Cubic TaZrMn4 from first principles

This crystal was derived from HfZrMn4 (F-43m) by replacing Hf by Ta.

How was it computed?
Structure relaxed by PBEsol in our DFT code. Relaxed separately: the hybrid HSE06 (our DFT code) and the machine-learned potential SevenNet-l3i5.

Computing times, on virtual CPUs of a shared AMD EPYC server
Method | k-points | One run
PBEsol (our DFT code) | 9×9×9 | 38 s on 1 CPU
r2SCAN (VASP) | 9×9×9 | not given
HSE06 (our DFT code) | 7×7×7 | 69 s on 8 CPUs
SevenNet-l3i5 | n/a | under 1 s on 1 CPU
PBEsol+DMFT (w2dynamics) | 16×16×16 | not given
One run is the wall time to compute the 6-atom cell from scratch, at fixed geometry with those k-points, plus any analysis of its bands, orbitals and charges, which differs between methods. DMFT's k-points and times are for primitive cells, which can have fewer atoms, and one run covers its bands and all the iterations of its loop.

The formation energy's elemental references include antiferromagnetic fcc Mn. HSE06 tends to make a metal's bands too wide and its moments too large, so a GGA is often nearer to measurement. The density of states is a broadened average over interpolated bands, and can be 20% or more from the value at the Fermi level itself. The spins were started parallel, and another order may lie lower.

Where are the atoms?
data_TaZrMn4
_symmetry_space_group_name_H-M 'F-43m'
_symmetry_Int_Tables_number 216
_cell_length_a 6.832
_cell_length_b 6.832
_cell_length_c 6.832
_cell_angle_alpha 90
_cell_angle_beta 90
_cell_angle_gamma 90
loop_
_atom_site_label
_atom_site_fract_x
_atom_site_fract_y
_atom_site_fract_z
Mn1 0.1253 0.1253 0.6253
Zr1 0.25 0.25 0.25
Ta1 0 0 0

What is known of its stability?
At 0 K, PBEsol finds no imaginary vibration at the zone centre.

What does the calculation predict?
Formation energy (eV/atom): PBEsol gives −0.223, SevenNet-l3i5 gives −0.244
Spin moment per atom (μB): PBEsol gives 0.46, HSE06 gives 1.82
Volume per atom (Å³): PBEsol gives 13.29, SevenNet-l3i5 gives 13.99
Bulk modulus (GPa): PBEsol gives 226, SevenNet-l3i5 gives 180
Density of states at E_F (states/eV per atom): PBEsol gives 1.27, HSE06 gives 0.27
Shear modulus (GPa): PBEsol gives 61, SevenNet-l3i5 gives 33

It has no band gap in PBEsol, and the states at the Fermi level are mainly Mn d. It has none in HSE06 either. r2SCAN-L in the program VASP has no result, as it failed a test of convergence. Dynamical mean-field theory (PBEsol+DMFT in w2dynamics; U = 6 eV and J = 0.76 eV on Mn d) describes the paramagnet at 600 K. Such results depend on U and J. The paramagnet is a Fermi liquid. It has a mass enhancement of 1.7 and unscreened d moments of up to 0.8 μB.